Magnetic moments of Rb3Fe2ZnF9 (P63/mmc)

The starting structure is that of RbZnF3 (P63/mmc), with the Zn on one of its sites replaced by Fe.

VASP relaxed the atoms and the lattice in PBE+U, with PBE PAW potentials (F, Fe_pv, Zn, Rb_sv), a 520 eV cutoff, Gaussian smearing of 0.05 eV, U = 5.3 eV on Fe d and 4×4×2 k-points along the computed cell's own vectors. r2SCAN was run once at that geometry, with no U, from the same starting spins. The spins are collinear and spin–orbit coupling is left out, so no moment has an orbital part. An atom's moment is the part within a sphere round it, so the atoms' moments needn't add up to the cell's. In a test, such moments on V to Ni lay typically 0.2 to 0.4 μB from measured ordered moments. In a test, a search of spin orders like the one below ended with antiparallel spins for three in four known antiferromagnets, and with parallel ones for seven in eight ferromagnets.

Computing times, on virtual CPUs of a shared Intel Xeon server
Method | k-points | Work | Runs | Total CPU time
PBE+U (VASP) | 4×4×2 | 1 cell of 30 atoms, relaxed | 5 | 4.2 h
r2SCAN (VASP) | 4×4×2 | 1 cell of 30 atoms, fixed geometry | 1 | 4 h
A total includes any relaxation, mostly from another method's geometry, and further runs for band edges, spin states, other properties or references, whose cells and meshes can differ.

The PBE+U formation energy is against the pure elements, each relaxed by the same method but with no U on Fe. It includes the fitted corrections of Wang et al. (2021) that the Materials Project uses: −0.462 eV for each F and −2.256 eV for each Fe. In a test on known compounds, such values lay typically 0.05 eV per atom from measured enthalpies, and over 0.18 in one case of ten. It doesn't show whether the crystal is stable against other compounds.

Net spin moment of the 30-atom cell: PBE+U gives 16.00 μB, r2SCAN gives 16.00 μB
Formation energy: PBE+U gives −2.786 eV/atom
Volume: PBE+U gives 15.66 Å³ per atom

In PBE+U the state given has parallel spins, and a gap at the computed k-points. Its spins started with sizes of 5 μB on Fe. The crystal was first relaxed from a start with parallel spins, and two other patterns of signs were then tried at that geometry. The first state is the one given. The nearest other had antiparallel spins that cancel, and lay within 1 meV per atom of Fe of it, above or below. So small a difference leaves the true order open. The relaxation kept the symmetry of the atoms and their starting spins. Any distortions of under 0.02 Å were then averaged out.

The crystal is hexagonal (P63/mmc). Its 30-atom cell in extended XYZ format, in Å:
30
Lattice="6.0915 0 0 -3.0458 5.2754 0 0 0 14.6222" pbc="T T T"
F 0 1.722 13.443
F 1.555 4.415 13.443
F -1.555 4.415 13.443
F 4.6 0.861 6.132
F 1.491 0.861 1.179
F 3.046 3.554 6.132
F 1.491 0.861 6.132
F 0 1.722 8.49
F -1.555 4.415 8.49
F 4.6 0.861 1.179
F 3.046 3.554 1.179
F 1.555 4.415 8.49
F -1.388 2.715 10.967
F 3.046 0.156 3.656
F 1.658 2.56 3.656
F 1.388 2.715 10.967
F 0 5.12 10.967
F 4.434 2.56 3.656
Fe 3.046 1.758 2.251
Fe 0 3.517 9.562
Fe 0 3.517 12.371
Fe 3.046 1.758 5.06
Zn 0 0 0
Zn 0 0 7.311
Rb 3.046 1.758 13.225
Rb 0 3.517 5.913
Rb 0 3.517 1.398
Rb 3.046 1.758 8.709
Rb 0 0 3.656
Rb 0 0 10.967

Spin moments in μB, in the same order of atoms:
PBE+U: 0.02 0.02 0.02 0.02 0.02 0.02 0.02 0.02 0.02 0.02 0.02 0.02 0.04 0.04 0.04 0.04 0.04 0.04 3.78 3.78 3.78 3.78 0.02 0.02 0.00 0.00 0.00 0.00 0.00 0.00
r2SCAN: 0.03 0.03 0.03 0.03 0.03 0.03 0.03 0.03 0.03 0.03 0.03 0.03 0.08 0.08 0.08 0.08 0.08 0.08 3.67 3.67 3.67 3.67 0.02 0.02 0.00 0.00 0.00 0.00 0.00 0.00